IrAg2Cu3 (P2/m)

This crystal was derived from NiAg2Cu3 (P2/m; itself made from Cu by substitution) by replacing Ni by Ir.

r2SCAN: meta-GGA DFT (our DFT code), gave the structure
HSE06: hybrid DFT (our DFT code), relaxed for itself
PBEsol: plane-wave DFT (our DFT code), relaxed for itself
SevenNet-l3i5: machine-learned potential, relaxed for itself

Computing times, on virtual CPUs of a shared AMD EPYC server
Method | k-points | One run
r2SCAN (our DFT code) | 9×14×6 | 1.8 min on 1 CPU
PBEsol (our DFT code) | 9×14×6 | 49 s on 1 CPU
r2SCAN+rVV10 (our DFT code) | 9×14×6 | 54 s on 1 CPU
TM (VASP) | 9×14×6 | not given
HSE06 (our DFT code) | 7×11×5 | 53 s on 6 CPUs
SevenNet-l3i5 | n/a | under 1 s on 1 CPU
One run is the wall time to compute the 6-atom cell from scratch, at fixed geometry with those k-points, plus any analysis of its bands, orbitals and charges, which differs between methods.

HSE06 tends to make a metal's bands too wide and its moments too large, so a GGA is often nearer to measurement. The density of states is a broadened average over interpolated bands, and can be 20% or more from the value at the Fermi level itself.

The crystal is monoclinic (P2/m). Its primitive cell in POSCAR format:
IrAg2Cu3
1.0
4.4962 0 0.3102
0 2.7333 0
0.43 0 6.7786
Ir Cu Ag
1 3 2
Direct
0 0 0
0.7018 0 0.7
0.5 0.5 0
0.2982 0 0.3
0.2188 0.5 0.644
0.7812 0.5 0.356

Property | r2SCAN | HSE06 | PBEsol | SevenNet-l3i5
Formation energy (eV/atom) | 0.188 | 0.190 | 0.184 | 0.206
Volume per atom (Å³) | 13.82 | 14.10 | 13.55 | 14.42
Bulk modulus (GPa) | n/a | n/a | 175 | 141
Density of states at E_F (states/eV per atom) | 0.57 | 0.39 | 0.60 | n/a
Shear modulus (GPa) | n/a | n/a | 51 | 39
Debye temperature from elasticity (K) | n/a | n/a | 288 | 254
Highest phonon at Γ (cm⁻¹) | 232 | n/a | 239 | 215

It has no band gap in r2SCAN. It has none in HSE06 either.

At 0 K, r2SCAN finds no imaginary vibration at the zone centre, though SevenNet-l3i5 finds it unstable, with imaginary vibration in a supercell of 48 atoms (down to 49i cm⁻¹). In r2SCAN it is unstable against its elements.